Relaxed structures: MoS2

In a sheet of MoS2, one S atom in 24 was replaced by P, As or Br. All runs used one cell of 36 atoms, in which the atoms and the in-plane lattice relaxed.

A sheet of MoS2, relaxed in r2SCAN+SOC:
36
Lattice="0 11.0277 0 -9.5502 -5.5138 0 0 0 16.1117" pbc="T T F"
S -6.367 -3.676 6.503
S -7.959 -0.919 6.503
S -4.775 -0.919 6.503
S -1.592 -0.919 6.503
S -6.367 1.838 6.503
S -3.183 1.838 6.503
S 0 1.838 6.503
S -7.959 4.595 6.503
S -4.775 4.595 6.503
S -1.592 4.595 6.503
S -3.183 7.352 6.503
S 0 7.352 6.503
Mo -7.959 -2.757 8.056
Mo -4.775 -2.757 8.056
Mo -6.367 0 8.056
Mo -3.183 0 8.056
Mo 0 0 8.056
Mo -7.959 2.757 8.056
Mo -4.775 2.757 8.056
Mo -1.592 2.757 8.056
Mo -6.367 5.514 8.056
Mo -3.183 5.514 8.056
Mo 0 5.514 8.056
Mo -1.592 8.271 8.056
S -6.367 -3.676 9.609
S -7.959 -0.919 9.609
S -4.775 -0.919 9.609
S -1.592 -0.919 9.609
S -6.367 1.838 9.609
S -3.183 1.838 9.609
S 0 1.838 9.609
S -7.959 4.595 9.609
S -4.775 4.595 9.609
S -1.592 4.595 9.609
S -3.183 7.352 9.609
S 0 7.352 9.609

Br substituting for S in a sheet of MoS2, 1 in 24, relaxed in r2SCAN:
36
Lattice="0 11.0945 0 -9.6081 -5.5473 0 0 0 16.1117" pbc="T T F"
Br 0 1.849 6.228
S -7.985 -0.891 6.52
S -4.795 -0.92 6.53
S -6.405 1.849 6.532
S -3.243 1.851 6.52
S -7.988 4.587 6.52
S -4.813 4.628 6.53
S -1.623 4.657 6.52
S -6.365 7.398 6.52
S -3.203 7.396 6.532
S 0 7.386 6.53
S -1.62 10.134 6.52
Mo -7.954 -2.743 8.041
Mo -1.654 2.804 8.041
Mo 0 11.033 8.041
Mo -4.798 -2.766 8.073
Mo -6.396 0.001 8.073
Mo -3.197 0.004 8.067
Mo -8.01 2.765 8.073
Mo -4.81 2.781 8.073
Mo -3.212 5.548 8.073
Mo 0 5.54 8.067
Mo -6.412 5.551 8.067
Mo -1.598 8.312 8.073
S 0 1.849 9.505
S -6.409 -3.686 9.608
S -7.998 -0.934 9.608
S -4.792 -0.917 9.617
S -6.405 1.849 9.622
S -3.199 1.862 9.608
S -8.02 4.62 9.608
S -4.816 4.63 9.617
S -1.61 4.613 9.608
S -3.203 7.396 9.622
S 0 7.382 9.617
S -1.589 10.167 9.608

Br substituting for S in a sheet of MoS2, 1 in 24, relaxed in PBEsol:
36
Lattice="0 10.9089 0 -9.4474 -5.4545 0 0 0 16.1117" pbc="T T F"
Br 0 1.818 6.211
S -7.854 -0.88 6.504
S -4.715 -0.904 6.519
S -6.298 1.818 6.516
S -3.184 1.82 6.504
S -7.857 4.514 6.504
S -4.733 4.551 6.519
S -1.594 4.574 6.504
S -6.264 7.275 6.504
S -3.149 7.273 6.516
S 0 7.262 6.519
S -1.59 9.969 6.504
Mo -7.827 -2.701 8.048
Mo -1.62 2.754 8.048
Mo 0 10.856 8.048
Mo -4.723 -2.722 8.072
Mo -6.294 -0.001 8.072
Mo -3.139 0.006 8.066
Mo -7.876 2.724 8.072
Mo -4.725 2.732 8.072
Mo 0 5.443 8.066
Mo -6.308 5.46 8.066
Mo -3.154 5.453 8.072
Mo -1.571 8.178 8.072
S 0 1.818 9.538
S -6.303 -3.625 9.622
S -7.866 -0.919 9.622
S -4.713 -0.903 9.626
S -6.298 1.818 9.633
S -3.144 1.829 9.622
S -7.885 4.544 9.622
S -1.582 4.536 9.622
S -4.734 4.552 9.626
S -3.149 7.273 9.633
S 0 7.26 9.626
S -1.563 9.999 9.622

Br substituting for S in a sheet of MoS2, 1 in 24, relaxed in r2SCAN+SOC:
36
Lattice="0 11.0949 0 -9.6084 -5.5474 0 0 0 16.1117" pbc="T T F"
Br 0 1.849 6.228
S -7.986 -0.891 6.52
S -4.796 -0.92 6.53
S -6.406 1.849 6.532
S -3.243 1.851 6.52
S -7.989 4.587 6.52
S -4.813 4.628 6.53
S -1.623 4.657 6.52
S -6.366 7.398 6.52
S -3.203 7.397 6.532
S 0 7.387 6.53
S -1.62 10.135 6.52
Mo -7.954 -2.743 8.041
Mo -1.655 2.804 8.041
Mo 0 11.034 8.041
Mo -4.798 -2.766 8.073
Mo -6.396 0.001 8.073
Mo -3.197 0.004 8.067
Mo -8.011 2.765 8.073
Mo -4.81 2.781 8.073
Mo -3.212 5.549 8.073
Mo 0 5.54 8.067
Mo -6.412 5.551 8.067
Mo -1.598 8.312 8.073
S 0 1.849 9.505
S -6.409 -3.686 9.608
S -7.998 -0.934 9.608
S -4.792 -0.918 9.617
S -6.406 1.849 9.622
S -3.199 1.862 9.608
S -8.02 4.62 9.608
S -4.816 4.63 9.617
S -1.61 4.613 9.608
S -3.203 7.397 9.622
S 0 7.383 9.617
S -1.589 10.167 9.608
